Relaxed structures: InN

In strained InN, one N atom in 16 was replaced by O or S. All runs used one cell of 32 atoms, in which the atoms and the lattice normal to the strained plane relaxed.

InN (Cmc21), under -2.25% of biaxial strain in the (11-20) plane, relaxed in PBEsol (Quantum ESPRESSO):
{"group": "Cmc2_1", "cell": {"a": 3.602, "b": 5.992, "c": 5.588}, "sites": [["In", "4a", 0, 0.3312, 0.5019], ["N", "4a", 0, 0.3289, 0.1181]]}

O substituting for N in InN (Cmc21), under -2.25% of biaxial strain in the (11-20) plane, 1 in 16, relaxed in PBEsol (Quantum ESPRESSO):
32
Lattice="-5.5875 5.9915 0 -5.5875 -5.9915 0 5.5875 0 7.2324" pbc="T T T"
N -4.924 -4.018 0.016
N -7.71 -1.962 0.01
In -8.366 1.971 0
In -8.387 -1.013 1.808
O -4.921 -1.025 1.808
In -2.719 -1.017 1.808
N -7.709 1.013 1.808
N -2.162 1.026 1.808
In -0.004 1.011 1.808
In -5.584 1.067 1.808
N -4.944 4.962 1.808
In -2.779 -4.02 3.616
N -2.154 -1.973 3.617
In 0.005 -1.987 3.618
N -4.927 1.959 3.621
In -2.782 1.988 3.621
N 0.664 1.974 3.6
N -2.123 4.03 3.606
In -5.586 -2.007 3.669
N -2.133 -4.96 5.427
N -4.921 -1.02 5.429
In -2.777 -1.005 5.43
N 0.666 -1.02 5.42
In 2.81 -1.005 5.419
In -5.578 1.014 5.433
N -2.133 1.031 5.422
In 0.01 1.014 5.415
In 0.002 -2.007 7.179
N 3.433 -1.973 7.231
N 0.661 1.959 7.228
In 2.806 1.988 7.228
In 0.005 4.005 7.231

S substituting for N in InN (Cmc21), under -2.25% of biaxial strain in the (11-20) plane, 1 in 16, relaxed in PBEsol (Quantum ESPRESSO):
32
Lattice="-5.5875 5.9915 0 -5.5875 -5.9915 0 5.5875 0 7.369" pbc="T T T"
In -2.796 1.947 0.012
S -4.932 -1.072 1.842
In -8.347 -1.006 1.842
In -2.439 -1.021 1.842
N -7.806 1.077 1.842
N -2.079 1.072 1.842
In 0.077 1.066 1.842
In -5.692 1.29 1.842
N -4.931 4.98 1.842
In -2.792 -3.991 3.717
N -2.069 -1.972 3.709
In 0.088 -1.95 3.689
In -2.796 1.947 3.672
N 0.656 1.907 3.734
N -4.936 1.977 3.698
N -2.221 4.025 3.706
In -5.71 -2.138 3.943
N -2.151 -4.95 5.534
N -4.919 -1.027 5.541
In -2.784 -1.002 5.493
N 0.669 -1.027 5.513
In -5.597 0.986 5.489
N -2.151 1.041 5.519
In 2.804 -1.002 5.561
In -0.01 0.986 5.565
In -0.122 -2.138 7.11
N 0.656 -4.084 7.32
N -2.221 -1.967 7.347
N 3.519 -1.972 7.344
In -2.792 2 7.337
N 0.651 1.977 7.356
In 0.088 4.041 7.365
